Relaxed structures: N

Hydrostatic pressure was applied to N. The atoms and the lattice relaxed at each pressure.

N (P-1), relaxed in r2SCAN+D3(BJ) (our DFT code) (doubtful):
{"group": "P-1", "cell": {"a": 4.02, "b": 4.023, "c": 5.216, "alpha": 90.95, "beta": 91.52, "gamma": 90.33}, "sites": [["N", "2i", 0.0958, 0.9043, 0.9973], ["N", "2i", 0.4048, 0.4043, 0.5116]]}

N (P-1), relaxed in rVV10 (Quantum ESPRESSO):
{"group": "P-1", "cell": {"a": 3.866, "b": 3.875, "c": 5.128, "alpha": 89.03, "beta": 89.34, "gamma": 90.0}, "sites": [["N", "2i", 0.1011, 0.8986, 0.9985], ["N", "2i", 0.3993, 0.399, 0.4926]]}

N (P-1), relaxed in LDA (VASP):
{"group": "P-1", "cell": {"a": 3.61, "b": 3.615, "c": 4.973, "alpha": 89.0, "beta": 85.91, "gamma": 89.79}, "sites": [["N", "2i", 0.1061, 0.8918, 0.0132], ["N", "2i", 0.3965, 0.3947, 0.4774]]}

N (P-1), relaxed in BEEF-vdW (VASP):
{"group": "P-1", "cell": {"a": 3.995, "b": 4.061, "c": 5.31, "alpha": 91.57, "beta": 91.53, "gamma": 90.24}, "sites": [["N", "2i", 0.0954, 0.9009, 0.9995], ["N", "2i", 0.4072, 0.4013, 0.5166]]}

N (P-1), relaxed in HSE06+D3 (VASP):
{"group": "P-1", "cell": {"a": 3.965, "b": 3.995, "c": 5.312, "alpha": 90.98, "beta": 90.57, "gamma": 90.12}, "sites": [["N", "2i", 0.0965, 0.901, 0.0022], ["N", "2i", 0.4034, 0.4015, 0.5083]]}

N (P-1), at 2 GPa, relaxed in r2SCAN+D3(BJ) (our DFT code) (doubtful):
{"group": "P-1", "cell": {"a": 3.552, "b": 3.647, "c": 4.958, "alpha": 90.48, "beta": 97.29, "gamma": 90.39}, "sites": [["N", "2i", 0.093, 0.8942, 0.9674], ["N", "2i", 0.4086, 0.3953, 0.5364]]}

N (P-1), at 2 GPa, relaxed in LDA (VASP):
{"group": "P-1", "cell": {"a": 3.39, "b": 3.41, "c": 4.82, "alpha": 90.5, "beta": 98.73, "gamma": 90.02}, "sites": [["N", "2i", 0.1007, 0.8896, 0.9638], ["N", "2i", 0.4023, 0.3923, 0.5414]]}

N (P-1), at 2 GPa, relaxed in HSE06+D3 (VASP):
{"group": "P-1", "cell": {"a": 3.587, "b": 3.666, "c": 5.046, "alpha": 90.48, "beta": 96.77, "gamma": 90.29}, "sites": [["N", "2i", 0.0931, 0.8942, 0.9669], ["N", "2i", 0.4091, 0.3953, 0.5372]]}
